Relaxed structures: Ba3WO6

Hydrostatic pressure was applied to Ba3WO6. The atoms and the lattice relaxed at each pressure.

Ba3WO6 (Fm-3m), unstable to distortion according to a learned potential, relaxed in HSE06 (VASP):
{"group": "Fm-3m", "cell": {"a": 8.837}, "sites": [["Ba", "4a", 0, 0, 0], ["Ba", "8c", 0.25, 0.25, 0.25], ["O", "24e", 0, 0, 0.283], ["W", "4b", 0, 0, 0.5]]}

Ba3WO6 (Fm-3m), unstable to distortion according to a learned potential, relaxed in PBEsol (VASP):
{"group": "Fm-3m", "cell": {"a": 8.802}, "sites": [["Ba", "4a", 0, 0, 0], ["Ba", "8c", 0.25, 0.25, 0.25], ["O", "24e", 0, 0, 0.2814], ["W", "4b", 0, 0, 0.5]]}

Ba3WO6 (Fm-3m), at 5 GPa, relaxed in HSE06 (VASP):
{"group": "Fm-3m", "cell": {"a": 8.713}, "sites": [["Ba", "4a", 0, 0, 0], ["Ba", "8c", 0.25, 0.25, 0.25], ["O", "24e", 0, 0, 0.2815], ["W", "4b", 0, 0, 0.5]]}

Ba3WO6 (Fm-3m), at 5 GPa, relaxed in PBEsol (VASP):
{"group": "Fm-3m", "cell": {"a": 8.678}, "sites": [["Ba", "4a", 0, 0, 0], ["Ba", "8c", 0.25, 0.25, 0.25], ["O", "24e", 0, 0, 0.2799], ["W", "4b", 0, 0, 0.5]]}

Ba3WO6 (Fm-3m), at 5 GPa, relaxed in r2SCAN (VASP):
{"group": "Fm-3m", "cell": {"a": 8.735}, "sites": [["Ba", "4a", 0, 0, 0], ["Ba", "8c", 0.25, 0.25, 0.25], ["O", "24e", 0, 0, 0.2811], ["W", "4b", 0, 0, 0.5]]}

Ba3WO6 (Fm-3m), at 10 GPa, relaxed in HSE06 (VASP):
{"group": "Fm-3m", "cell": {"a": 8.611}, "sites": [["Ba", "4a", 0, 0, 0], ["Ba", "8c", 0.25, 0.25, 0.25], ["O", "24e", 0, 0, 0.2802], ["W", "4b", 0, 0, 0.5]]}

Ba3WO6 (Fm-3m), at 10 GPa, relaxed in PBEsol (VASP):
{"group": "Fm-3m", "cell": {"a": 8.577}, "sites": [["Ba", "4a", 0, 0, 0], ["Ba", "8c", 0.25, 0.25, 0.25], ["O", "24e", 0, 0, 0.2787], ["W", "4b", 0, 0, 0.5]]}

Ba3WO6 (Fm-3m), at 10 GPa, relaxed in r2SCAN (VASP):
{"group": "Fm-3m", "cell": {"a": 8.632}, "sites": [["Ba", "4a", 0, 0, 0], ["Ba", "8c", 0.25, 0.25, 0.25], ["O", "24e", 0, 0, 0.2798], ["W", "4b", 0, 0, 0.5]]}

Ba3WO6 (Fm-3m), at 15 GPa, relaxed in HSE06 (VASP):
{"group": "Fm-3m", "cell": {"a": 8.522}, "sites": [["Ba", "4a", 0, 0, 0], ["Ba", "8c", 0.25, 0.25, 0.25], ["O", "24e", 0, 0, 0.2792], ["W", "4b", 0, 0, 0.5]]}

Ba3WO6 (Fm-3m), at 15 GPa, relaxed in PBEsol (VASP):
{"group": "Fm-3m", "cell": {"a": 8.49}, "sites": [["Ba", "4a", 0, 0, 0], ["Ba", "8c", 0.25, 0.25, 0.25], ["O", "24e", 0, 0, 0.2778], ["W", "4b", 0, 0, 0.5]]}

Ba3WO6 (Fm-3m), at 15 GPa, relaxed in r2SCAN (VASP):
{"group": "Fm-3m", "cell": {"a": 8.544}, "sites": [["Ba", "4a", 0, 0, 0], ["Ba", "8c", 0.25, 0.25, 0.25], ["O", "24e", 0, 0, 0.2788], ["W", "4b", 0, 0, 0.5]]}
